Relaxed structures: Ti2HfCN2

One point defect at a time was put into strained Ti2HfCN2: C vacancy; N vacancy (next to 3 Hf and 3 Ti). The perfect cell has 24 atoms. Its lattice was held, and the atoms relaxed.

Ti2HfCN2 (Cm), under -1.5% of biaxial strain in the (11-20) plane, relaxed in PBEsol (Quantum ESPRESSO):
{"group": "Cm", "cell": {"a": 5.258, "b": 3.11, "c": 7.373, "beta": 90.0}, "sites": [["C", "2a", 0.0009, 0, 0.4878], ["Hf", "2a", 0.1659, 0.5, 0.6655], ["N", "2a", 0.1666, 0.5, 0.1628], ["N", "2a", 0.3322, 0, 0.8477], ["Ti", "2a", 0, 0, 0.0102], ["Ti", "2a", 0.3343, 0, 0.326]]}

A neutral C vacancy in Ti2HfCN2 (Cm), under -1.5% of biaxial strain in the (11-20) plane, 24-atom cell, relaxed in PBEsol (Quantum ESPRESSO):
23
Lattice="0 5.2579 3.1098 0 5.2579 -3.1098 -7.3726 0 3.1098" pbc="T T T"
N -1.117 6.139 -1.55
Hf -2.432 4.378 -1.534
Hf -2.44 1.769 0
N -1.16 3.51 0
Ti -7.291 5.248 0
C -3.774 5.248 0
Hf -2.48 7.018 0
N -1.115 8.764 0
Ti -7.311 2.629 1.54
Hf -2.432 4.378 1.534
Ti -5.017 6.164 1.482
Ti -5.017 0.906 1.627
C -3.773 2.628 1.551
N -6.159 4.39 1.567
N -1.117 6.139 1.55
Ti -7.311 7.887 1.57
C -3.773 7.886 1.559
N -6.153 1.753 3.11
Ti -5.013 3.434 3.11
Ti -7.299 5.269 3.11
N -6.154 6.998 3.11
Ti -4.94 8.752 3.11
N -6.159 4.39 4.652

A neutral N vacancy (next to 3 Hf and 3 Ti) in Ti2HfCN2 (Cm), under -1.5% of biaxial strain in the (11-20) plane, 24-atom cell, relaxed in PBEsol (Quantum ESPRESSO):
23
Lattice="0 5.2579 3.1098 0 5.2579 -3.1098 -7.3726 0 3.1098" pbc="T T T"
N -1.127 3.508 -0.004
C -3.779 5.255 0.004
Hf -2.483 7.022 0.019
N -1.127 8.766 0.004
Ti -7.301 2.632 1.555
C -3.782 2.625 1.555
N -6.189 4.393 1.555
Hf -2.465 4.382 1.555
Ti -4.986 6.121 1.555
N -1.124 6.142 1.555
C -3.741 7.885 1.555
Hf -2.474 9.631 1.555
N -6.194 1.744 3.119
Ti -4.967 3.501 3.098
C -3.779 5.255 3.106
N -6.194 7.002 3.101
Hf -2.483 7.022 3.09
Ti -4.967 8.759 3.122
Ti -7.263 5.223 3.181
Ti -7.274 2.699 4.665
N -6.169 4.383 4.665
Ti -4.956 6.134 4.665
Ti -7.263 5.223 6.148
